Relaxed structures: Y5Mo2O12

A uniaxial stress strained Y5Mo2O12 along [100]. Positive strain is tensile. The atoms and the rest of the lattice relaxed, so that the only stress is the imposed one.

Y5Mo2O12 (C2/m), spin-polarized, unstable to distortion according to a learned potential, relaxed in r2SCAN (VASP):
{"group": "C2/m", "cell": {"a": 12.265, "b": 5.716, "c": 7.517, "beta": 108.06}, "sites": [["Mo", "4h", 0, 0.2167, 0.5], ["O", "4i", 0.0003, 0, 0.2949], ["O", "4i", 0.0008, 0.5, 0.6822], ["O", "8j", 0.155, 0.2521, 0.0753], ["O", "8j", 0.1633, 0.2555, 0.5822], ["Y", "2a", 0, 0, 0], ["Y", "4i", 0.1849, 0.5, 0.322], ["Y", "4i", 0.194, 0.5, 0.8605]]}

Y5Mo2O12 (C2/m), spin-polarized, unstable to distortion according to a learned potential, relaxed in PBEsol (VASP):
{"group": "C2/m", "cell": {"a": 12.191, "b": 5.68, "c": 7.472, "beta": 108.07}, "sites": [["Mo", "4h", 0, 0.2181, 0.5], ["O", "4i", 0.0006, 0, 0.2951], ["O", "4i", 0.0008, 0.5, 0.6829], ["O", "8j", 0.1549, 0.2523, 0.075], ["O", "8j", 0.1641, 0.2562, 0.5828], ["Y", "2a", 0, 0, 0], ["Y", "4i", 0.1849, 0.5, 0.322], ["Y", "4i", 0.1944, 0.5, 0.8603]]}

Y5Mo2O12 (C2/m), -1.5% uniaxial strain along [100], spin-polarized, relaxed in r2SCAN (VASP):
{"group": "C2/m", "cell": {"a": 12.081, "b": 5.736, "c": 7.545, "beta": 107.73}, "sites": [["Mo", "4h", 0, 0.2159, 0.5], ["O", "4i", 0.0003, 0.5, 0.6808], ["O", "4i", 0.0018, 0, 0.2961], ["O", "8j", 0.1545, 0.2529, 0.0746], ["O", "8j", 0.1646, 0.2574, 0.5836], ["Y", "2a", 0, 0, 0], ["Y", "4i", 0.1851, 0.5, 0.3204], ["Y", "4i", 0.1936, 0.5, 0.8606]]}

Y5Mo2O12 (C2/m), -1.5% uniaxial strain along [100], spin-polarized, relaxed in PBEsol (VASP):
{"group": "C2/m", "cell": {"a": 12.008, "b": 5.702, "c": 7.499, "beta": 107.72}, "sites": [["Mo", "4h", 0, 0.2174, 0.5], ["O", "4i", 0.0004, 0.5, 0.6814], ["O", "4i", 0.002, 0, 0.2962], ["O", "8j", 0.1545, 0.253, 0.0744], ["O", "8j", 0.1655, 0.2585, 0.5841], ["Y", "2a", 0, 0, 0], ["Y", "4i", 0.1851, 0.5, 0.3205], ["Y", "4i", 0.1939, 0.5, 0.8604]]}

Y5Mo2O12 (C2/m), +1.5% uniaxial strain along [100], spin-polarized, relaxed in r2SCAN (VASP):
{"group": "C2/m", "cell": {"a": 12.448, "b": 5.697, "c": 7.491, "beta": 108.38}, "sites": [["Mo", "4h", 0, 0.2175, 0.5], ["O", "4i", 0.0012, 0, 0.7062], ["O", "4i", 0.0013, 0.5, 0.6836], ["O", "8j", 0.1555, 0.2514, 0.0761], ["O", "8j", 0.162, 0.2539, 0.5809], ["Y", "2a", 0, 0, 0], ["Y", "4i", 0.1849, 0.5, 0.3235], ["Y", "4i", 0.1944, 0.5, 0.8605]]}

Y5Mo2O12 (C2/m), +1.5% uniaxial strain along [100], spin-polarized, relaxed in PBEsol (VASP):
{"group": "C2/m", "cell": {"a": 12.373, "b": 5.661, "c": 7.447, "beta": 108.41}, "sites": [["Mo", "4h", 0, 0.2189, 0.5], ["O", "4i", 0.0009, 0, 0.7061], ["O", "4i", 0.0013, 0.5, 0.6843], ["O", "8j", 0.1554, 0.2515, 0.0757], ["O", "8j", 0.1628, 0.2543, 0.5815], ["Y", "2a", 0, 0, 0], ["Y", "4i", 0.1848, 0.5, 0.3235], ["Y", "4i", 0.1948, 0.5, 0.8602]]}

Y5Mo2O12 (C2/m), +3% uniaxial strain along [100], spin-polarized, relaxed in r2SCAN (VASP):
{"group": "C2/m", "cell": {"a": 12.632, "b": 5.68, "c": 7.465, "beta": 108.69}, "sites": [["Mo", "4h", 0, 0.2183, 0.5], ["O", "4i", 0.0017, 0.5, 0.6848], ["O", "4i", 0.0026, 0, 0.7074], ["O", "8j", 0.156, 0.2508, 0.0769], ["O", "8j", 0.1607, 0.2525, 0.5796], ["Y", "2a", 0, 0, 0], ["Y", "4i", 0.185, 0.5, 0.3248], ["Y", "4i", 0.1948, 0.5, 0.8603]]}

Y5Mo2O12 (C2/m), +3% uniaxial strain along [100], spin-polarized, relaxed in PBEsol (VASP):
{"group": "C2/m", "cell": {"a": 12.556, "b": 5.643, "c": 7.422, "beta": 108.73}, "sites": [["Mo", "4h", 0, 0.2196, 0.5], ["O", "4i", 0.0017, 0.5, 0.6857], ["O", "4i", 0.0024, 0, 0.7073], ["O", "8j", 0.1559, 0.2509, 0.0765], ["O", "8j", 0.1615, 0.2527, 0.5802], ["Y", "2a", 0, 0, 0], ["Y", "4i", 0.1849, 0.5, 0.3248], ["Y", "4i", 0.1951, 0.5, 0.8601]]}

Y5Mo2O12 (C2/m), +3% uniaxial strain along [100], other dimensions held, spin-polarized, relaxed in r2SCAN (VASP):
{"group": "C2/m", "cell": {"a": 12.633, "b": 5.716, "c": 7.539, "beta": 108.57}, "sites": [["Mo", "4h", 0, 0.2177, 0.5], ["O", "4i", 0.0013, 0.5, 0.6827], ["O", "4i", 0.0018, 0, 0.706], ["O", "8j", 0.1562, 0.2511, 0.0771], ["O", "8j", 0.1607, 0.2528, 0.58], ["Y", "2a", 0, 0, 0], ["Y", "4i", 0.1851, 0.5, 0.3242], ["Y", "4i", 0.1944, 0.5, 0.8603]]}

Y5Mo2O12 (C2/m), +3% uniaxial strain along [100], other dimensions held, spin-polarized, relaxed in PBEsol (VASP):
{"group": "C2/m", "cell": {"a": 12.556, "b": 5.68, "c": 7.494, "beta": 108.57}, "sites": [["Mo", "4h", 0, 0.219, 0.5], ["O", "4i", 0.0013, 0.5, 0.6834], ["O", "4i", 0.0016, 0, 0.706], ["O", "8j", 0.1562, 0.2511, 0.0767], ["O", "8j", 0.1615, 0.253, 0.5807], ["Y", "2a", 0, 0, 0], ["Y", "4i", 0.185, 0.5, 0.3241], ["Y", "4i", 0.1947, 0.5, 0.86]]}
